Relaxed structures: Pd4S

Films of Pd4S with (100) faces were cut to different thicknesses. Each has the bulk's composition, and bare surfaces. The in-plane lattice was held at the bulk's, and all atoms relaxed.

Pd4S (P-421c), relaxed in PBE (VASP):
{"group": "P-42_1c", "cell": {"a": 5.183, "c": 5.655}, "sites": [["Pd", "8e", 0.1481, 0.7327, 0.3425], ["S", "2a", 0, 0, 0]]}

The (100) surface of Pd4S (P-421c), 5.2 Å film, relaxed in PBE (VASP):
10
Lattice="5.1829 0 0 0 5.6549 0 0 0 18.0031" pbc="T T F"
S 2.83 3.507 6.864
Pd 1.661 5.406 7.449
Pd 0.804 2.586 7.477
Pd 4.264 4.678 8.191
Pd 3.399 1.798 8.285
Pd 0.807 1.029 9.719
Pd 1.672 3.804 9.812
Pd 3.396 0.241 10.526
Pd 4.252 3.076 10.554
S 0.238 4.976 11.139

The (100) surface of Pd4S (P-421c), 7.8 Å film, relaxed in PBE (VASP):
15
Lattice="5.1829 0 0 0 5.6549 0 0 0 20.5945" pbc="T T F"
S 1.987 3.475 6.802
Pd 3.518 1.81 7.19
Pd 3.874 4.719 7.194
Pd 1.309 5.076 8.399
Pd 1.042 2.202 8.489
Pd 3.699 3.33 9.514
Pd 3.796 0.671 9.581
S 0 4.764 10.297
Pd 1.387 0.671 11.014
Pd 1.484 3.33 11.081
Pd 4.141 2.202 12.105
Pd 3.874 5.076 12.196
Pd 1.665 1.81 13.405
Pd 1.309 4.719 13.401
S 3.196 3.475 13.793

The (100) surface of Pd4S (P-421c), 10.4 Å film, relaxed in PBE (VASP):
20
Lattice="5.1829 0 0 0 5.6549 0 0 0 23.1859" pbc="T T F"
Pd 3.85 4.652 6.97
Pd 4.228 1.703 7.05
S 2.365 2.97 7.371
Pd 1.04 4.613 8.351
Pd 1.048 1.788 8.909
Pd 3.396 0.325 9.322
Pd 3.593 3.176 9.363
S 0.257 0.012 10.335
Pd 1.511 3.82 11.166
Pd 4.625 1.895 11.537
Pd 2.034 0.933 11.649
Pd 4.103 4.662 12.02
S 2.849 2.815 12.851
Pd 1.002 5.306 13.823
Pd 0.804 2.502 13.863
Pd 3.64 1.04 14.277
Pd 3.632 3.869 14.835
S 4.956 5.513 15.815
Pd 1.637 1.124 16.135
Pd 1.259 3.83 16.216
